Relaxed structures: LaCu2GeSi

In LaCu2GeSi, every Cu atom was replaced by Pd, Ag or Au. Each began in the structure of LaCu2GeSi, and the atoms and the lattice relaxed within its symmetry.

LaCu2GeSi (I4mm), relaxed in WC (Quantum ESPRESSO):
{"group": "I4mm", "cell": {"a": 4.14, "c": 9.972}, "sites": [["Cu", "4b", 0, 0.5, 0.255], ["Ge", "2a", 0, 0, 0.6222], ["La", "2a", 0, 0, 0.0005], ["Si", "2a", 0, 0, 0.3739]]}

LaCu2GeSi (I4mm), relaxed in r2SCAN+SOC (our DFT code):
{"group": "I4mm", "cell": {"a": 4.179, "c": 10.043}, "sites": [["Cu", "4b", 0, 0.5, 0.2551], ["Ge", "2a", 0, 0, 0.6219], ["La", "2a", 0, 0, 0.0005], ["Si", "2a", 0, 0, 0.3739]]}

LaCu2GeSi (I4mm), relaxed in LDA (CP2K):
{"group": "I4mm", "cell": {"a": 4.118, "c": 9.88}, "sites": [["Cu", "4b", 0, 0.5, 0.2546], ["Ge", "2a", 0, 0, 0.6232], ["La", "2a", 0, 0, 0.0006], ["Si", "2a", 0, 0, 0.3737]]}

LaPd2GeSi (I4mm), relaxed in PBEsol (our DFT code):
{"group": "I4mm", "cell": {"a": 4.287, "c": 9.998}, "sites": [["Ge", "2a", 0, 0, 0.6191], ["La", "2a", 0, 0, 0.0016], ["Pd", "4b", 0, 0.5, 0.2559], ["Si", "2a", 0, 0, 0.3742]]}

LaPd2GeSi (I4mm), relaxed in vdW-DF3-opt2 (Quantum ESPRESSO):
{"group": "I4mm", "cell": {"a": 4.328, "c": 10.013}, "sites": [["Ge", "2a", 0, 0, 0.6187], ["La", "2a", 0, 0, 0.0018], ["Pd", "4b", 0, 0.5, 0.256], ["Si", "2a", 0, 0, 0.3741]]}

LaPd2GeSi (I4mm), relaxed in HSE06 (our DFT code):
{"group": "I4mm", "cell": {"a": 4.342, "c": 9.965}, "sites": [["Ge", "2a", 0, 0, 0.6196], ["La", "2a", 0, 0, 0.0016], ["Pd", "4b", 0, 0.5, 0.256], ["Si", "2a", 0, 0, 0.3733]]}

LaAg2GeSi (I4mm), relaxed in PBEsol (our DFT code):
{"group": "I4mm", "cell": {"a": 4.287, "c": 10.681}, "sites": [["Ag", "4b", 0, 0.5, 0.255], ["Ge", "2a", 0, 0, 0.6096], ["La", "2a", 0, 0, 0.0014], ["Si", "2a", 0, 0, 0.3855]]}

LaAg2GeSi (I4mm), relaxed in vdW-DF3-opt2 (Quantum ESPRESSO):
{"group": "I4mm", "cell": {"a": 4.323, "c": 10.767}, "sites": [["Ag", "4b", 0, 0.5, 0.2552], ["Ge", "2a", 0, 0, 0.6087], ["La", "2a", 0, 0, 0.0018], ["Si", "2a", 0, 0, 0.3858]]}

LaAg2GeSi (I4mm), relaxed in HSE06 (our DFT code):
{"group": "I4mm", "cell": {"a": 4.323, "c": 10.884}, "sites": [["Ag", "4b", 0, 0.5, 0.2549], ["Ge", "2a", 0, 0, 0.6078], ["La", "2a", 0, 0, 0.0011], ["Si", "2a", 0, 0, 0.388]]}

LaAg2GeSi (I4mm), relaxed in LDA (CP2K):
{"group": "I4mm", "cell": {"a": 4.27, "c": 10.555}, "sites": [["Ag", "4b", 0, 0.5, 0.2547], ["Ge", "2a", 0, 0, 0.6103], ["La", "2a", 0, 0, 0.0015], ["Si", "2a", 0, 0, 0.3855]]}

LaAu2GeSi (I4mm), relaxed in PBEsol (our DFT code):
{"group": "I4mm", "cell": {"a": 4.365, "c": 10.339}, "sites": [["Au", "4b", 0, 0.5, 0.2574], ["Ge", "2a", 0, 0, 0.6114], ["La", "2a", 0, 0, 0.0018], ["Si", "2a", 0, 0, 0.3785]]}

LaAu2GeSi (I4mm), relaxed in WC (Quantum ESPRESSO):
{"group": "I4mm", "cell": {"a": 4.377, "c": 10.35}, "sites": [["Au", "4b", 0, 0.5, 0.2574], ["Ge", "2a", 0, 0, 0.6113], ["La", "2a", 0, 0, 0.0019], ["Si", "2a", 0, 0, 0.3785]]}

LaAu2GeSi (I4mm), relaxed in vdW-DF3-opt2 (Quantum ESPRESSO):
{"group": "I4mm", "cell": {"a": 4.412, "c": 10.372}, "sites": [["Au", "4b", 0, 0.5, 0.258], ["Ge", "2a", 0, 0, 0.6105], ["La", "2a", 0, 0, 0.0022], ["Si", "2a", 0, 0, 0.3779]]}

LaAu2GeSi (I4mm), relaxed in r2SCAN+SOC (our DFT code):
{"group": "I4mm", "cell": {"a": 4.413, "c": 10.342}, "sites": [["Au", "4b", 0, 0.5, 0.2582], ["Ge", "2a", 0, 0, 0.6111], ["La", "2a", 0, 0, 0.0019], ["Si", "2a", 0, 0, 0.3772]]}

LaAu2GeSi (I4mm), relaxed in HISS (our DFT code):
{"group": "I4mm", "cell": {"a": 4.394, "c": 10.351}, "sites": [["Au", "4b", 0, 0.5, 0.257], ["Ge", "2a", 0, 0, 0.6113], ["La", "2a", 0, 0, 0.0018], ["Si", "2a", 0, 0, 0.3795]]}

LaAu2GeSi (I4mm), relaxed in HSE06 (our DFT code):
{"group": "I4mm", "cell": {"a": 4.406, "c": 10.373}, "sites": [["Au", "4b", 0, 0.5, 0.2572], ["Ge", "2a", 0, 0, 0.6115], ["La", "2a", 0, 0, 0.0018], ["Si", "2a", 0, 0, 0.3788]]}

LaPd2GeSi (I4mm), held on the lattice of LaCu2GeSi, relaxed in r2SCAN (our DFT code):
{"group": "I4mm", "cell": {"a": 4.18, "c": 10.044}, "sites": [["Ge", "2a", 0, 0, 0.6156], ["La", "2a", 0, 0, 0.0018], ["Pd", "4b", 0, 0.5, 0.2559], ["Si", "2a", 0, 0, 0.3775]]}

LaPd2GeSi (I4mm), held on the lattice of LaCu2GeSi, relaxed in PBEsol (our DFT code):
{"group": "I4mm", "cell": {"a": 4.136, "c": 9.972}, "sites": [["Ge", "2a", 0, 0, 0.6156], ["La", "2a", 0, 0, 0.0018], ["Pd", "4b", 0, 0.5, 0.2556], ["Si", "2a", 0, 0, 0.378]]}

LaPd2GeSi (I4mm), held on the lattice of LaCu2GeSi, relaxed in vdW-DF3-opt2 (Quantum ESPRESSO):
{"group": "I4mm", "cell": {"a": 4.165, "c": 10.002}, "sites": [["Ge", "2a", 0, 0, 0.6151], ["La", "2a", 0, 0, 0.002], ["Pd", "4b", 0, 0.5, 0.2557], ["Si", "2a", 0, 0, 0.3781]]}

LaPd2GeSi (I4mm), held on the lattice of LaCu2GeSi, relaxed in HSE06 (our DFT code):
{"group": "I4mm", "cell": {"a": 4.196, "c": 10.04}, "sites": [["Ge", "2a", 0, 0, 0.6164], ["La", "2a", 0, 0, 0.0015], ["Pd", "4b", 0, 0.5, 0.2558], ["Si", "2a", 0, 0, 0.3772]]}
